Relaxed structures: Co3Ga

Biaxial strain was applied to Co3Ga in the (001) plane. Positive strain is tensile. The atoms and the rest of the lattice relaxed, so that the only stress is the imposed one.

Co3Ga (Pm-3m), spin-polarized, relaxed in PBEsol (VASP):
{"group": "Pm-3m", "cell": {"a": 3.534}, "sites": [["Co", "3c", 0, 0.5, 0.5], ["Ga", "1a", 0, 0, 0]]}

Co3Ga (Pm-3m), spin-polarized, relaxed in OFR2 (VASP):
{"group": "Pm-3m", "cell": {"a": 3.539}, "sites": [["Co", "3c", 0, 0.5, 0.5], ["Ga", "1a", 0, 0, 0]]}

Co3Ga (Pm-3m), -2% biaxial strain in the (001) plane, spin-polarized, relaxed in PBEsol (VASP):
{"group": "P4/mmm", "cell": {"a": 3.463, "c": 3.649}, "sites": [["Co", "1c", 0.5, 0.5, 0], ["Co", "2e", 0, 0.5, 0.5], ["Ga", "1a", 0, 0, 0]]}

Co3Ga (Pm-3m), -2% biaxial strain in the (001) plane, spin-polarized, relaxed in OFR2 (VASP):
{"group": "P4/mmm", "cell": {"a": 3.468, "c": 3.646}, "sites": [["Co", "1c", 0.5, 0.5, 0], ["Co", "2e", 0, 0.5, 0.5], ["Ga", "1a", 0, 0, 0]]}

Co3Ga (Pm-3m), -1% biaxial strain in the (001) plane, spin-polarized, relaxed in PBEsol (VASP):
{"group": "P4/mmm", "cell": {"a": 3.499, "c": 3.593}, "sites": [["Co", "1c", 0.5, 0.5, 0], ["Co", "2e", 0, 0.5, 0.5], ["Ga", "1a", 0, 0, 0]]}

Co3Ga (Pm-3m), -1% biaxial strain in the (001) plane, spin-polarized, relaxed in OFR2 (VASP):
{"group": "P4/mmm", "cell": {"a": 3.503, "c": 3.596}, "sites": [["Co", "1c", 0.5, 0.5, 0], ["Co", "2e", 0, 0.5, 0.5], ["Ga", "1a", 0, 0, 0]]}

Co3Ga (Pm-3m), +1% biaxial strain in the (001) plane, spin-polarized, relaxed in PBEsol (VASP):
{"group": "P4/mmm", "cell": {"a": 3.569, "c": 3.474}, "sites": [["Co", "1c", 0.5, 0.5, 0], ["Co", "2e", 0, 0.5, 0.5], ["Ga", "1a", 0, 0, 0]]}

Co3Ga (Pm-3m), +1% biaxial strain in the (001) plane, spin-polarized, relaxed in OFR2 (VASP):
{"group": "P4/mmm", "cell": {"a": 3.574, "c": 3.477}, "sites": [["Co", "1c", 0.5, 0.5, 0], ["Co", "2e", 0, 0.5, 0.5], ["Ga", "1a", 0, 0, 0]]}

Co3Ga (Pm-3m), +2% biaxial strain in the (001) plane, spin-polarized, relaxed in PBEsol (VASP):
{"group": "P4/mmm", "cell": {"a": 3.605, "c": 3.41}, "sites": [["Co", "1c", 0.5, 0.5, 0], ["Co", "2e", 0, 0.5, 0.5], ["Ga", "1a", 0, 0, 0]]}

Co3Ga (Pm-3m), +2% biaxial strain in the (001) plane, spin-polarized, relaxed in OFR2 (VASP):
{"group": "P4/mmm", "cell": {"a": 3.61, "c": 3.411}, "sites": [["Co", "1c", 0.5, 0.5, 0], ["Co", "2e", 0, 0.5, 0.5], ["Ga", "1a", 0, 0, 0]]}

Co3Ga (Pm-3m), +2% biaxial strain in the (001) plane, other dimensions held, spin-polarized, relaxed in PBEsol (VASP):
{"group": "P4/mmm", "cell": {"a": 3.605, "c": 3.534}, "sites": [["Co", "1c", 0.5, 0.5, 0], ["Co", "2e", 0, 0.5, 0.5], ["Ga", "1a", 0, 0, 0]]}

Co3Ga (Pm-3m), +2% biaxial strain in the (001) plane, other dimensions held, spin-polarized, relaxed in OFR2 (VASP):
{"group": "P4/mmm", "cell": {"a": 3.61, "c": 3.539}, "sites": [["Co", "1c", 0.5, 0.5, 0], ["Co", "2e", 0, 0.5, 0.5], ["Ga", "1a", 0, 0, 0]]}
